Computed properties of Ca4Cu2SO5 (C2/m)

This crystal was modelled from Ca2CuO3 (Immm) by replacing 16.7% of the O by S in an ordered pattern.

How was it computed?
We optimised the atoms and lattice with plane-wave r2SCAN in VASP, keeping the symmetry. For comparison we relaxed it with PBEsol (VASP) and the machine-learned potential MACE-MPA-0.

Computing times, on virtual CPUs of a shared AMD EPYC server
Method | k-points | One run
r2SCAN (VASP) | 7×7×7 | not given
PBEsol (VASP) | 7×7×7 | not given
HSE06 (VASP) | 6×6×6 | not given
MACE-MPA-0 | n/a | under 1 s on 1 CPU
PBEsol+DMFT (w2dynamics) | 8×6×6 | 13 min on 8 CPUs
One run is the wall time to compute the 12-atom cell from scratch, at fixed geometry with those k-points, plus any analysis of its bands, orbitals and charges, which differs between methods. HSE06 (VASP) takes its exact exchange from every second k-point along each axis. DMFT's k-points and times are for primitive cells, which can have fewer atoms, and one run covers its bands and all the iterations of its loop.

The cell's proportions changed by 31% as it relaxed. The formation energy's elemental references include the S8 molecule.

What does the calculation predict?
Property | Method and value
Formation energy (eV/atom) | r2SCAN gives −2.224, PBEsol gives −2.080, MACE-MPA-0 gives −2.105
Volume per atom (Å³) | r2SCAN gives 15.04, PBEsol gives 14.72, MACE-MPA-0 gives 15.45
Bulk modulus (GPa) | MACE-MPA-0 gives 82

It has no band gap in r2SCAN. Dynamical mean-field theory (PBEsol+DMFT in w2dynamics; U = 9.4 eV and J = 0.98 eV on Cu d; a static U of 8 eV on O p and 3 eV on S p) describes the paramagnet at 600 K. Such results depend on U and J, and a gap is typically 0.6 eV off. The paramagnet is an insulator, whose states are 34% Cu d just below the gap and 29% just above. It has a gap of about 0.3 eV and no large unscreened d moment.

What is known of its stability?
At 0 K, MACE-MPA-0 finds no imaginary vibration in a supercell of 24 atoms.

Where are the atoms?
{"space_group": "C2/m (No. 12)", "abc_angstrom": [6.379, 11.758, 4.863], "angles": [90, 98.12, 90], "sites": [["S", "2c", 0, 0, 0.5], ["O", "2b", 0, 0.5, 0], ["O", "8j", 0.3115, 0.1627, 0.2524], ["Ca", "8j", 0.1846, 0.3437, 0.2526], ["Cu", "4i", 0.2822, 0, 0.2435]]}

Ca has 5 O at 2.28 to 2.46 Å; Cu has 3 O at 1.92 to 1.95 and 1 S at 2.33 Å.